Relaxed structures: ZrSnSe4

In a sheet of ZrSnSe4, every Se atom was replaced by S or Te. Each began in the structure of ZrSnSe4, and the atoms and the in-plane lattice relaxed within its symmetry.

A sheet of ZrSnSe4, relaxed in LDA:
6
Lattice="6.636 0 0 0 3.6795 0 0 0 16.1891" pbc="T T F"
Se 4.382 0 6.506
Se 1.134 1.84 6.52
Sn 0 0 8.095
Zr 3.318 1.84 8.095
Se 2.254 0 9.683
Se 5.502 1.84 9.669

A sheet of ZrSnSe4, relaxed in r2SCAN+SOC:
6
Lattice="6.7131 0 0 0 3.8025 0 0 0 16.1891" pbc="T T F"
Se 4.431 0 6.518
Se 1.101 1.901 6.528
Sn 0 0 8.095
Zr 3.357 1.901 8.095
Se 2.282 0 9.671
Se 5.613 1.901 9.661

A sheet of ZrSnS4, relaxed in LDA:
6
Lattice="6.334 0 0 0 3.6015 0 0 0 16.0612" pbc="T T F"
S 4.178 0 6.573
S 1.026 1.801 6.576
Sn 0 0 8.031
Zr 3.167 1.801 8.031
S 2.156 0 9.488
S 5.308 1.801 9.486

A sheet of ZrSnTe4, unstable to distortion according to a learned potential, relaxed in LDA:
6
Lattice="7.0785 0 0 0 3.8758 0 0 0 16.5" pbc="T T F"
Te 4.666 0 6.478
Te 1.27 1.938 6.493
Sn 0 0 8.25
Zr 3.539 1.938 8.25
Te 2.412 0 10.022
Te 5.809 1.938 10.007

A sheet of ZrSnTe4, unstable to distortion according to a learned potential, relaxed in r2SCAN+SOC:
6
Lattice="7.2868 0 0 0 3.9996 0 0 0 16.5" pbc="T T F"
Te 4.81 0 6.487
Te 1.291 2 6.504
Sn 0 0 8.25
Zr 3.643 2 8.25
Te 2.477 0 10.013
Te 5.996 2 9.996

A sheet of ZrSnS4, held on the lattice of ZrSnSe4, relaxed in LDA:
6
Lattice="6.636 0 0 0 3.6796 0 0 0 16.1891" pbc="T T F"
S 4.387 0 6.707
S 1.082 1.84 6.699
Sn 0 0 8.095
Zr 3.318 1.84 8.095
S 2.249 0 9.482
S 5.554 1.84 9.49
